Computed properties of Pd2Ni5 (Immm)

Pd2Ni5 was derived from Fe2Ni5 (Immm; itself made from Ni by substitution) by replacing Fe by Pd.

The DFT code relaxed the cell in PBE, with the DFT code's soft PAW datasets, plane waves to 420 eV, Gaussian smearing of 0.1 eV. A copy was also relaxed with the machine-learned potential MACE-MPA-0.

Computing times, on virtual CPUs of a shared Intel Xeon (Granite Rapids) server
Method | k-points | One run
PBE | 13×13×13 | 1.9 min on 12 CPUs
MACE-MPA-0 | n/a | under 1 s on 1 CPU
One run is the wall time to compute the 7-atom cell from scratch, at fixed geometry with those k-points, plus any analysis of its bands, orbitals and charges, which differs between methods.

The density of states is a broadened average over interpolated bands, and can be 20% or more from the value at the Fermi level itself. The spins were started parallel, and another order may lie lower.

The crystal is orthorhombic (Immm). Its primitive cell in POSCAR format:
Pd2Ni5
1.0
-2.6334 0 0
0 3.5497 0
1.3167 -1.7749 -9.2006
Pd Ni
2 5
Direct
0.5757 0.5757 0.1514
0.4243 0.4243 0.8486
0.849 0.849 0.6979
0.2829 0.2829 0.5657
0.7171 0.7171 0.4343
0.151 0.151 0.3021
0 0 0

At 0 K, MACE-MPA-0 finds no imaginary vibration in a supercell of 56 atoms. In PBE it is unstable against its elements.

Property | Method and value
Formation energy (eV/atom) | PBE gives 0.036, MACE-MPA-0 gives 0.041
Spin moment per atom (μB) | PBE gives 0.59
Volume per atom (Å³) | PBE gives 12.29, MACE-MPA-0 gives 12.29
Bulk modulus (GPa) | MACE-MPA-0 gives 190
Density of states at E_F (states/eV per atom) | PBE gives 1.63

It has no band gap in PBE, and the states at the Fermi level are mainly Ni d.